Computed properties of Bi2ZnS4 (I-42d)

This crystal was modelled from La2CdSe4 (I-42d) by replacing Se by S, then replacing La by Bi, then replacing Cd by Zn.

VASP relaxed the cell in PBE, with PBE PAW potentials (S, Zn, Bi_d), a 450 eV cutoff, Gaussian smearing of 0.02 eV. That geometry also served for the hybrid PBE0@PBE (GPAW). A copy was also relaxed with the machine-learned potential PET-OMAD-S.

Computing times, on virtual CPUs of a shared server
Method | k-points | One run
PBE (VASP) | 4×4×4 | not given
PBE0@PBE (GPAW) | 2×2×2 | 5.1 min on 4 CPUs
PET-OMAD-S | n/a | under 1 s on 1 CPU
One run is the wall time to compute the 14-atom cell from scratch, at fixed geometry with those k-points, plus any analysis of its bands, orbitals and charges, which differs between methods.

Spin-orbit coupling is left out of the properties listed below, though the crystal holds Bi. The formation energy's elemental references include the S8 molecule. In PBE, the valence edge lies off the points of symmetry and was only roughly located, which at times puts the hole mass 10% or more off. A review of the runs doubts the band gap from PBE0@PBE (GPAW), as the k-points may have missed a band edge, or a crossing of bands.

Tetragonal, I-42d (No. 122), with a = 9.449 Å, c = 8.318 Å
S 16e (0.275, 0.046, 0.130)
Zn 4b (0, 0, 1/2)
Bi 8d (1/4, 0.268, 0.375)

Zn has 4 S at 2.39 Å; Bi has 6 S at 2.77 to 2.94 Å.

At 0 K, PET-OMAD-S finds no imaginary vibration at the zone centre.

Property | Method and value
Band gap (eV) | PBE gives 1.31, PBE0@PBE gives 2.61
Formation energy (eV/atom) | PBE gives −0.415, PET-OMAD-S gives −0.450
Volume per atom (Å³) | PBE gives 26.52, PET-OMAD-S gives 25.35
Bulk modulus (GPa) | PET-OMAD-S gives 57
Harmonic-mean hole mass (m_e) | PBE gives 2.43

In PBE the gap is indirect; the valence edge is mainly S p; the conduction edge is mainly Bi p.